Relaxed structures: AgH2OCl

Biaxial strain was applied to AgH2OCl in the (001) plane. Positive strain is tensile. Indices refer to the conventional cell of the ordered crystal (Pmma). The atoms and the rest of the lattice relaxed, so that the only stress is the imposed one.

AgH2OCl (Pmma), relaxed in r2SCAN (VASP):
{"group": "Pmma", "cell": {"a": 6.174, "b": 4.073, "c": 5.506}, "sites": [["Ag", "2a", 0, 0, 0], ["Cl", "2f", 0.25, 0.5, 0.7979], ["H", "4k", 0.25, 0.1885, 0.4649], ["O", "2e", 0.25, 0, 0.3553]]}

AgH2OCl (Pmma), relaxed in r2SCAN+D4 (VASP):
{"group": "Pmma", "cell": {"a": 6.076, "b": 4.066, "c": 5.49}, "sites": [["Ag", "2a", 0, 0, 0], ["Cl", "2f", 0.25, 0.5, 0.7945], ["H", "4k", 0.25, 0.1891, 0.4657], ["O", "2e", 0.25, 0, 0.356]]}

AgH2OCl (Pmma), -2% biaxial strain in the (001) plane, relaxed in r2SCAN (VASP):
{"group": "Pmma", "cell": {"a": 6.052, "b": 3.991, "c": 5.655}, "sites": [["Ag", "2a", 0, 0, 0], ["Cl", "2f", 0.25, 0.5, 0.7913], ["H", "4k", 0.25, 0.1918, 0.4605], ["O", "2e", 0.25, 0, 0.3535]]}

AgH2OCl (Pmma), -2% biaxial strain in the (001) plane, relaxed in PBEsol (VASP):
{"group": "Pmma", "cell": {"a": 5.981, "b": 3.96, "c": 5.518}, "sites": [["Ag", "2a", 0, 0, 0], ["Cl", "2f", 0.25, 0.5, 0.7943], ["H", "4k", 0.25, 0.1957, 0.468], ["O", "2e", 0.25, 0, 0.3561]]}

AgH2OCl (Pmma), -1% biaxial strain in the (001) plane, relaxed in r2SCAN (VASP):
{"group": "Pmma", "cell": {"a": 6.114, "b": 4.032, "c": 5.58}, "sites": [["Ag", "2a", 0, 0, 0], ["Cl", "2f", 0.25, 0.5, 0.7946], ["H", "4k", 0.25, 0.1901, 0.4626], ["O", "2e", 0.25, 0, 0.3544]]}

AgH2OCl (Pmma), -1% biaxial strain in the (001) plane, relaxed in PBEsol (VASP):
{"group": "Pmma", "cell": {"a": 6.042, "b": 4.001, "c": 5.444}, "sites": [["Ag", "2a", 0, 0, 0], ["Cl", "2f", 0.25, 0.5, 0.7971], ["H", "4k", 0.25, 0.1941, 0.4697], ["O", "2e", 0.25, 0, 0.3565]]}

AgH2OCl (Pmma), +1% biaxial strain in the (001) plane, relaxed in r2SCAN (VASP):
{"group": "Pmma", "cell": {"a": 6.237, "b": 4.114, "c": 5.429}, "sites": [["Ag", "2a", 0, 0, 0], ["Cl", "2f", 0.25, 0.5, 0.8008], ["H", "4k", 0.25, 0.187, 0.4666], ["O", "2e", 0.25, 0, 0.3557]]}

AgH2OCl (Pmma), +1% biaxial strain in the (001) plane, relaxed in PBEsol (VASP):
{"group": "Pmma", "cell": {"a": 6.164, "b": 4.081, "c": 5.294}, "sites": [["Ag", "2a", 0, 0, 0], ["Cl", "2f", 0.25, 0.5, 0.8025], ["H", "4k", 0.25, 0.1911, 0.4731], ["O", "2e", 0.25, 0, 0.357]]}

AgH2OCl (Pmma), +2% biaxial strain in the (001) plane, relaxed in r2SCAN (VASP):
{"group": "Pmma", "cell": {"a": 6.299, "b": 4.154, "c": 5.353}, "sites": [["Ag", "2a", 0, 0, 0], ["Cl", "2f", 0.25, 0.5, 0.804], ["H", "4k", 0.25, 0.1855, 0.4686], ["O", "2e", 0.25, 0, 0.3564]]}

AgH2OCl (Pmma), +2% biaxial strain in the (001) plane, relaxed in PBEsol (VASP):
{"group": "Pmma", "cell": {"a": 6.225, "b": 4.122, "c": 5.219}, "sites": [["Ag", "2a", 0, 0, 0], ["Cl", "2f", 0.25, 0.5, 0.8048], ["H", "4k", 0.25, 0.1896, 0.4745], ["O", "2e", 0.25, 0, 0.357]]}

AgH2OCl (Pmma), +2% biaxial strain in the (001) plane, relaxed in r2SCAN+D4 (VASP):
{"group": "Pmma", "cell": {"a": 6.197, "b": 4.148, "c": 5.337}, "sites": [["Ag", "2a", 0, 0, 0], ["Cl", "2f", 0.25, 0.5, 0.8007], ["H", "4k", 0.25, 0.186, 0.4699], ["O", "2e", 0.25, 0, 0.3574]]}

AgH2OCl (Pmma), +2% biaxial strain in the (001) plane, other dimensions held, relaxed in r2SCAN (VASP):
{"group": "Pmma", "cell": {"a": 6.299, "b": 4.154, "c": 5.505}, "sites": [["Ag", "2a", 0, 0, 0], ["Cl", "2f", 0.25, 0.5, 0.8048], ["H", "4k", 0.25, 0.185, 0.4648], ["O", "2e", 0.25, 0, 0.3555]]}

AgH2OCl (Pmma), +2% biaxial strain in the (001) plane, other dimensions held, relaxed in PBEsol (VASP):
{"group": "Pmma", "cell": {"a": 6.225, "b": 4.122, "c": 5.369}, "sites": [["Ag", "2a", 0, 0, 0], ["Cl", "2f", 0.25, 0.5, 0.8061], ["H", "4k", 0.25, 0.189, 0.4713], ["O", "2e", 0.25, 0, 0.3569]]}
